Crystal record: Cd4HfSiO8 (P2/m)

Cd4HfSiO8 was derived from Cd4SnSiO8 (P2/m; itself made from Cd2SnO4 by substitution) by replacing Sn by Hf.

How was it computed?
Structure relaxed by r2SCAN in the program VASP. Also run on that structure: the hybrid HSE06@PBE (GPAW). Relaxed separately: PBEsol (VASP).

Computing times, on virtual CPUs of a shared Intel Xeon server
Method | k-points | One run
r2SCAN (VASP) | 5×9×3 | not given
r2SCAN (GPAW) | 5×9×3 | 11 min on 8 CPUs
PBEsol (VASP) | 5×9×3 | not given
mBJ (VASP) | 5×9×3 | not given
HSE06@PBE (GPAW) | 3×5×2 | 6.6 min on 4 CPUs
One run is the wall time to compute the 14-atom cell from scratch, at fixed geometry with those k-points, plus any analysis of its bands, orbitals and charges, which differs between methods.

A machine-learned potential finds that this structure, once disturbed, distorts and gains at least 62 meV per atom.

Where are the atoms?
data_Cd4HfSiO8
_symmetry_space_group_name_H-M 'P2/m'
_symmetry_Int_Tables_number 10
_cell_length_a 5.527
_cell_length_b 3.087
_cell_length_c 9.882
_cell_angle_alpha 90
_cell_angle_beta 93.1
_cell_angle_gamma 90
loop_
_atom_site_label
_atom_site_fract_x
_atom_site_fract_y
_atom_site_fract_z
O1 0.1314 0 0.1621
O2 0.6391 0 0.3067
O3 0.2665 0.5 0.446
O4 0.7988 0.5 0.0429
Si1 0 0 0
Cd1 0.0538 0.5 0.6964
Cd2 0.4474 0.5 0.1612
Hf1 0.5 0 0.5

What is known of its stability?
At 0 K, the machine-learned potential MACE-MPA-0 finds it unstable, with imaginary vibration at the zone centre (down to 208i cm⁻¹).

What does the calculation predict?
Method | Band gap (eV) | Formation energy (eV/atom) | Volume per atom (Å³) | Harmonic-mean electron mass (m_e)
r2SCAN | 1.70 | −2.102 | 12.03 | 0.244
HSE06@PBE | 2.69 | n/a | n/a | n/a
PBEsol | 1.15 | −1.928 | 11.96 | 0.210

In r2SCAN the gap is indirect; the valence edge is mainly O p; the conduction edge is mainly Cd s and O s. mBJ in the program VASP disagrees on the harmonic-mean electron mass, giving 0.336 m_e.